Relaxed structures: ZnSe

Biaxial strain was applied to ZnSe in the (0001) plane. Positive strain is tensile. The atoms and the rest of the lattice relaxed, so that the only stress is the imposed one.

ZnSe (R3m), relaxed in LC-ωPBE:
{"group": "R3m", "cell": {"a": 3.956, "c": 38.919}, "sites": [["Se", "3a", 0, 0, 0.3542], ["Se", "3a", 0, 0, 0.5209], ["Se", "3a", 0, 0, 0.7707], ["Se", "3a", 0, 0, 0.9376], ["Zn", "3a", 0, 0, 0.4165], ["Zn", "3a", 0, 0, 0.5833], ["Zn", "3a", 0, 0, 0.8332], ["Zn", "3a", 0, 0, 0]]}

ZnSe (R3m), -2% biaxial strain in the (0001) plane, relaxed in HSE06:
{"group": "R3m", "cell": {"a": 3.948, "c": 40.05}, "sites": [["Se", "3a", 0, 0, 0.0619], ["Se", "3a", 0, 0, 0.2288], ["Se", "3a", 0, 0, 0.4787], ["Se", "3a", 0, 0, 0.6454], ["Zn", "3a", 0, 0, 0.0005], ["Zn", "3a", 0, 0, 0.1672], ["Zn", "3a", 0, 0, 0.4171], ["Zn", "3a", 0, 0, 0.5839]]}

ZnSe (R3m), -2% biaxial strain in the (0001) plane, relaxed in PBEsol:
{"group": "R3m", "cell": {"a": 3.901, "c": 39.616}, "sites": [["Se", "3a", 0, 0, 0.3547], ["Se", "3a", 0, 0, 0.5214], ["Se", "3a", 0, 0, 0.7712], ["Se", "3a", 0, 0, 0.9381], ["Zn", "3a", 0, 0, 0.416], ["Zn", "3a", 0, 0, 0.5828], ["Zn", "3a", 0, 0, 0.8327], ["Zn", "3a", 0, 0, 0.9995]]}

ZnSe (R3m), -2% biaxial strain in the (0001) plane, relaxed in r2SCAN:
{"group": "R3m", "cell": {"a": 3.923, "c": 39.822}, "sites": [["Se", "3a", 0, 0, 0.3546], ["Se", "3a", 0, 0, 0.5213], ["Se", "3a", 0, 0, 0.7712], ["Se", "3a", 0, 0, 0.9381], ["Zn", "3a", 0, 0, 0.416], ["Zn", "3a", 0, 0, 0.5829], ["Zn", "3a", 0, 0, 0.8327], ["Zn", "3a", 0, 0, 0.9995]]}

ZnSe (R3m), -2% biaxial strain in the (0001) plane, relaxed in LC-ωPBE:
{"group": "R3m", "cell": {"a": 3.877, "c": 39.419}, "sites": [["Se", "3a", 0, 0, 0.3547], ["Se", "3a", 0, 0, 0.5214], ["Se", "3a", 0, 0, 0.7713], ["Se", "3a", 0, 0, 0.9381], ["Zn", "3a", 0, 0, 0.416], ["Zn", "3a", 0, 0, 0.5828], ["Zn", "3a", 0, 0, 0.8327], ["Zn", "3a", 0, 0, 0.9995]]}

ZnSe (R3m), -1% biaxial strain in the (0001) plane, relaxed in HSE06:
{"group": "R3m", "cell": {"a": 3.988, "c": 39.802}, "sites": [["Se", "3a", 0, 0, 0.3544], ["Se", "3a", 0, 0, 0.521], ["Se", "3a", 0, 0, 0.7709], ["Se", "3a", 0, 0, 0.9378], ["Zn", "3a", 0, 0, 0.4163], ["Zn", "3a", 0, 0, 0.5831], ["Zn", "3a", 0, 0, 0.833], ["Zn", "3a", 0, 0, 0.9998]]}

ZnSe (R3m), -1% biaxial strain in the (0001) plane, relaxed in PBEsol:
{"group": "R3m", "cell": {"a": 3.94, "c": 39.36}, "sites": [["Se", "3a", 0, 0, 0.0621], ["Se", "3a", 0, 0, 0.229], ["Se", "3a", 0, 0, 0.4789], ["Se", "3a", 0, 0, 0.6456], ["Zn", "3a", 0, 0, 0.0003], ["Zn", "3a", 0, 0, 0.1671], ["Zn", "3a", 0, 0, 0.4169], ["Zn", "3a", 0, 0, 0.5837]]}

ZnSe (R3m), -1% biaxial strain in the (0001) plane, relaxed in r2SCAN:
{"group": "R3m", "cell": {"a": 3.963, "c": 39.575}, "sites": [["Se", "3a", 0, 0, 0.0621], ["Se", "3a", 0, 0, 0.229], ["Se", "3a", 0, 0, 0.4789], ["Se", "3a", 0, 0, 0.6456], ["Zn", "3a", 0, 0, 0.0002], ["Zn", "3a", 0, 0, 0.167], ["Zn", "3a", 0, 0, 0.4169], ["Zn", "3a", 0, 0, 0.5837]]}

ZnSe (R3m), -1% biaxial strain in the (0001) plane, relaxed in LC-ωPBE:
{"group": "R3m", "cell": {"a": 3.917, "c": 39.169}, "sites": [["Se", "3a", 0, 0, 0.0621], ["Se", "3a", 0, 0, 0.229], ["Se", "3a", 0, 0, 0.4789], ["Se", "3a", 0, 0, 0.6456], ["Zn", "3a", 0, 0, 0.0003], ["Zn", "3a", 0, 0, 0.1671], ["Zn", "3a", 0, 0, 0.4169], ["Zn", "3a", 0, 0, 0.5837]]}

ZnSe (R3m), +1% biaxial strain in the (0001) plane, relaxed in LC-ωPBE:
{"group": "R3m", "cell": {"a": 3.996, "c": 38.678}, "sites": [["Se", "3a", 0, 0, 0.0626], ["Se", "3a", 0, 0, 0.2295], ["Se", "3a", 0, 0, 0.4794], ["Se", "3a", 0, 0, 0.6461], ["Zn", "3a", 0, 0, 0.1666], ["Zn", "3a", 0, 0, 0.4164], ["Zn", "3a", 0, 0, 0.5833], ["Zn", "3a", 0, 0, 0.9998]]}

ZnSe (R3m), +2% biaxial strain in the (0001) plane, relaxed in HSE06:
{"group": "R3m", "cell": {"a": 4.109, "c": 39.099}, "sites": [["Se", "3a", 0, 0, 0.3537], ["Se", "3a", 0, 0, 0.5204], ["Se", "3a", 0, 0, 0.7702], ["Se", "3a", 0, 0, 0.9372], ["Zn", "3a", 0, 0, 0.0005], ["Zn", "3a", 0, 0, 0.417], ["Zn", "3a", 0, 0, 0.5838], ["Zn", "3a", 0, 0, 0.8336]]}

ZnSe (R3m), +2% biaxial strain in the (0001) plane, relaxed in PBEsol:
{"group": "R3m", "cell": {"a": 4.06, "c": 38.63}, "sites": [["Se", "3a", 0, 0, 0.0628], ["Se", "3a", 0, 0, 0.2298], ["Se", "3a", 0, 0, 0.4796], ["Se", "3a", 0, 0, 0.6463], ["Zn", "3a", 0, 0, 0.1664], ["Zn", "3a", 0, 0, 0.4162], ["Zn", "3a", 0, 0, 0.583], ["Zn", "3a", 0, 0, 0.9995]]}

ZnSe (R3m), +2% biaxial strain in the (0001) plane, relaxed in r2SCAN:
{"group": "R3m", "cell": {"a": 4.083, "c": 38.877}, "sites": [["Se", "3a", 0, 0, 0.0628], ["Se", "3a", 0, 0, 0.2298], ["Se", "3a", 0, 0, 0.4796], ["Se", "3a", 0, 0, 0.6463], ["Zn", "3a", 0, 0, 0.1664], ["Zn", "3a", 0, 0, 0.4162], ["Zn", "3a", 0, 0, 0.5831], ["Zn", "3a", 0, 0, 0.9995]]}

ZnSe (R3m), +2% biaxial strain in the (0001) plane, relaxed in LC-ωPBE:
{"group": "R3m", "cell": {"a": 4.036, "c": 38.445}, "sites": [["Se", "3a", 0, 0, 0.3537], ["Se", "3a", 0, 0, 0.5204], ["Se", "3a", 0, 0, 0.7702], ["Se", "3a", 0, 0, 0.9372], ["Zn", "3a", 0, 0, 0.0005], ["Zn", "3a", 0, 0, 0.417], ["Zn", "3a", 0, 0, 0.5838], ["Zn", "3a", 0, 0, 0.8336]]}

ZnSe (R3m), +2% biaxial strain in the (0001) plane, other dimensions held, relaxed in HSE06:
{"group": "R3m", "cell": {"a": 4.109, "c": 39.564}, "sites": [["Se", "3a", 0, 0, 0.3539], ["Se", "3a", 0, 0, 0.5206], ["Se", "3a", 0, 0, 0.7704], ["Se", "3a", 0, 0, 0.9374], ["Zn", "3a", 0, 0, 0.0003], ["Zn", "3a", 0, 0, 0.4168], ["Zn", "3a", 0, 0, 0.5836], ["Zn", "3a", 0, 0, 0.8335]]}

ZnSe (R3m), +2% biaxial strain in the (0001) plane, other dimensions held, relaxed in PBEsol:
{"group": "R3m", "cell": {"a": 4.06, "c": 39.109}, "sites": [["Se", "3a", 0, 0, 0.0626], ["Se", "3a", 0, 0, 0.2296], ["Se", "3a", 0, 0, 0.4794], ["Se", "3a", 0, 0, 0.6461], ["Zn", "3a", 0, 0, 0.1666], ["Zn", "3a", 0, 0, 0.4164], ["Zn", "3a", 0, 0, 0.5832], ["Zn", "3a", 0, 0, 0.9997]]}

ZnSe (R3m), +2% biaxial strain in the (0001) plane, other dimensions held, relaxed in r2SCAN:
{"group": "R3m", "cell": {"a": 4.083, "c": 39.338}, "sites": [["Se", "3a", 0, 0, 0.0626], ["Se", "3a", 0, 0, 0.2296], ["Se", "3a", 0, 0, 0.4794], ["Se", "3a", 0, 0, 0.6461], ["Zn", "3a", 0, 0, 0.1666], ["Zn", "3a", 0, 0, 0.4164], ["Zn", "3a", 0, 0, 0.5832], ["Zn", "3a", 0, 0, 0.9997]]}

ZnSe (R3m), +2% biaxial strain in the (0001) plane, other dimensions held, relaxed in LC-ωPBE:
{"group": "R3m", "cell": {"a": 4.036, "c": 38.918}, "sites": [["Se", "3a", 0, 0, 0.3539], ["Se", "3a", 0, 0, 0.5206], ["Se", "3a", 0, 0, 0.7704], ["Se", "3a", 0, 0, 0.9374], ["Zn", "3a", 0, 0, 0.0003], ["Zn", "3a", 0, 0, 0.4168], ["Zn", "3a", 0, 0, 0.5836], ["Zn", "3a", 0, 0, 0.8335]]}
